Relaxed structures: MoReSe4

A uniaxial stress strained MoReSe4 along [100]. Positive strain is tensile. Indices refer to the conventional cell of the ordered crystal (Cm). The atoms and the rest of the lattice relaxed, so that the only stress is the imposed one.

MoReSe4 (Cm), -1.2% uniaxial strain along [100], relaxed in rev-vdW-DF2 (VASP):
{"group": "Cm", "cell": {"a": 13.074, "b": 3.261, "c": 5.735, "beta": 98.48}, "sites": [["Mo", "2a", 0.5, 0.5, 0.0245], ["Re", "2a", 0.4991, 0, 0.4737], ["Se", "2a", 0.1235, 0, 0.7093], ["Se", "2a", 0.1368, 0.5, 0.2126], ["Se", "2a", 0.3629, 0, 0.1187], ["Se", "2a", 0.3758, 0.5, 0.6273]]}

MoReSe4 (Cm), -2.4% uniaxial strain along [100], relaxed in rev-vdW-DF2 (VASP):
{"group": "Cm", "cell": {"a": 12.915, "b": 3.268, "c": 5.742, "beta": 98.33}, "sites": [["Mo", "2a", 0.5, 0.5, 0.0242], ["Re", "2a", 0.4991, 0, 0.4742], ["Se", "2a", 0.1248, 0, 0.7083], ["Se", "2a", 0.1378, 0.5, 0.2117], ["Se", "2a", 0.3619, 0, 0.1196], ["Se", "2a", 0.3745, 0.5, 0.628]]}

MoReSe4 (Cm), -3.6% uniaxial strain along [100], relaxed in rev-vdW-DF2 (VASP):
{"group": "Cm", "cell": {"a": 12.756, "b": 3.277, "c": 5.75, "beta": 98.21}, "sites": [["Mo", "2a", 0, 0, 0.9762], ["Re", "2a", 0.001, 0.5, 0.5252], ["Se", "2a", 0.1268, 0, 0.3714], ["Se", "2a", 0.1391, 0.5, 0.8798], ["Se", "2a", 0.3611, 0, 0.7891], ["Se", "2a", 0.374, 0.5, 0.2924]]}

MoReSe4 (Cm), -3.6% uniaxial strain along [100], other dimensions held, relaxed in rev-vdW-DF2 (VASP):
{"group": "Cm", "cell": {"a": 12.76, "b": 3.255, "c": 5.725, "beta": 98.35}, "sites": [["Mo", "2a", 0.5, 0.5, 0.9763], ["Re", "2a", 0.001, 0.5, 0.5255], ["Se", "2a", 0.1274, 0, 0.3721], ["Se", "2a", 0.1398, 0.5, 0.881], ["Se", "2a", 0.3605, 0, 0.7879], ["Se", "2a", 0.3733, 0.5, 0.2912]]}
